Relaxed structures: Ca2MgAg3Al4

In Ca2MgAg3Al4, one Al atom in 12 (site 1 of 3) was replaced by Zn, Ge or Pb. All runs used one cell of 30 atoms, in which the atoms and the lattice relaxed.

Ca2MgAg3Al4 (C222), relaxed in PBEsol (VASP):
{"group": "C222", "cell": {"a": 5.878, "b": 5.884, "c": 11.967}, "sites": [["Ag", "2b", 0, 0.5, 0], ["Ag", "4k", 0.25, 0.25, 0.3645], ["Al", "2c", 0, 0.5, 0.5], ["Al", "2d", 0, 0, 0.5], ["Al", "4k", 0.25, 0.25, 0.1514], ["Ca", "4k", 0.25, 0.25, 0.7386], ["Mg", "2a", 0, 0, 0]]}

Ca2MgAg3Al4 (C222), relaxed in r2SCAN (VASP):
{"group": "C222", "cell": {"a": 5.938, "b": 5.939, "c": 11.986}, "sites": [["Ag", "2b", 0, 0.5, 0], ["Ag", "4k", 0.25, 0.25, 0.3651], ["Al", "2c", 0, 0.5, 0.5], ["Al", "2d", 0, 0, 0.5], ["Al", "4k", 0.25, 0.25, 0.1509], ["Ca", "4k", 0.25, 0.25, 0.7385], ["Mg", "2a", 0, 0, 0]]}

Zn substituting for Al (site 1 of 3) in Ca2MgAg3Al4 (C222), 1 in 12, relaxed in PBEsol (VASP):
{"group": "C222", "cell": {"a": 5.854, "b": 17.499, "c": 12.08}, "sites": [["Ag", "2b", 0, 0.5, 0], ["Ag", "4g", 0, 0.1665, 0], ["Ag", "4k", 0.25, 0.25, 0.3639], ["Ag", "8l", 0.2477, 0.0837, 0.6371], ["Al", "2d", 0, 0, 0.5], ["Al", "4h", 0, 0.1668, 0.5], ["Al", "4h", 0, 0.3343, 0.5], ["Al", "4k", 0.25, 0.25, 0.1514], ["Al", "8l", 0.2486, 0.417, 0.8491], ["Ca", "4k", 0.25, 0.25, 0.7394], ["Ca", "8l", 0.2497, 0.4165, 0.2611], ["Mg", "2a", 0, 0, 0], ["Mg", "4g", 0, 0.333, 0], ["Zn", "2c", 0, 0.5, 0.5]]}

Ge substituting for Al (site 1 of 3) in Ca2MgAg3Al4 (C222), 1 in 12, relaxed in PBEsol (VASP):
{"group": "C222", "cell": {"a": 5.874, "b": 17.632, "c": 11.976}, "sites": [["Ag", "2b", 0, 0.5, 0], ["Ag", "4g", 0, 0.1664, 0], ["Ag", "4k", 0.25, 0.25, 0.365], ["Ag", "8l", 0.2474, 0.0839, 0.637], ["Al", "2d", 0, 0, 0.5], ["Al", "4h", 0, 0.1657, 0.5], ["Al", "4h", 0, 0.3332, 0.5], ["Al", "4k", 0.25, 0.25, 0.1519], ["Al", "8l", 0.2496, 0.0835, 0.849], ["Ca", "4k", 0.25, 0.25, 0.7391], ["Ca", "8l", 0.2487, 0.417, 0.2628], ["Ge", "2c", 0, 0.5, 0.5], ["Mg", "2a", 0, 0, 0], ["Mg", "4g", 0, 0.3329, 0]]}

Pb substituting for Al (site 1 of 3) in Ca2MgAg3Al4 (C222), 1 in 12, relaxed in PBEsol (VASP):
{"group": "C222", "cell": {"a": 5.922, "b": 17.792, "c": 12.033}, "sites": [["Ag", "2b", 0, 0.5, 0], ["Ag", "4g", 0, 0.1667, 0], ["Ag", "4k", 0.25, 0.25, 0.3625], ["Ag", "8l", 0.2319, 0.0894, 0.6421], ["Al", "2d", 0, 0, 0.5], ["Al", "4h", 0, 0.1673, 0.5], ["Al", "4h", 0, 0.3292, 0.5], ["Al", "4k", 0.25, 0.25, 0.1502], ["Al", "8l", 0.2472, 0.084, 0.8519], ["Ca", "4k", 0.25, 0.25, 0.7429], ["Ca", "8l", 0.2446, 0.417, 0.258], ["Mg", "2a", 0, 0, 0], ["Mg", "4g", 0, 0.3327, 0], ["Pb", "2c", 0, 0.5, 0.5]]}

Pb substituting for Al (site 1 of 3) in Ca2MgAg3Al4 (C222), 1 in 12, relaxed in r2SCAN (VASP):
{"group": "C222", "cell": {"a": 5.97, "b": 17.946, "c": 12.087}, "sites": [["Ag", "2b", 0, 0.5, 0], ["Ag", "4g", 0, 0.1667, 0], ["Ag", "4k", 0.25, 0.25, 0.3627], ["Ag", "8l", 0.2319, 0.0895, 0.6422], ["Al", "2d", 0, 0, 0.5], ["Al", "4h", 0, 0.1671, 0.5], ["Al", "4h", 0, 0.3287, 0.5], ["Al", "4k", 0.25, 0.25, 0.1495], ["Al", "8l", 0.2471, 0.084, 0.8526], ["Ca", "4k", 0.25, 0.25, 0.743], ["Ca", "8l", 0.2448, 0.4169, 0.2578], ["Mg", "2a", 0, 0, 0], ["Mg", "4g", 0, 0.3326, 0], ["Pb", "2c", 0, 0.5, 0.5]]}
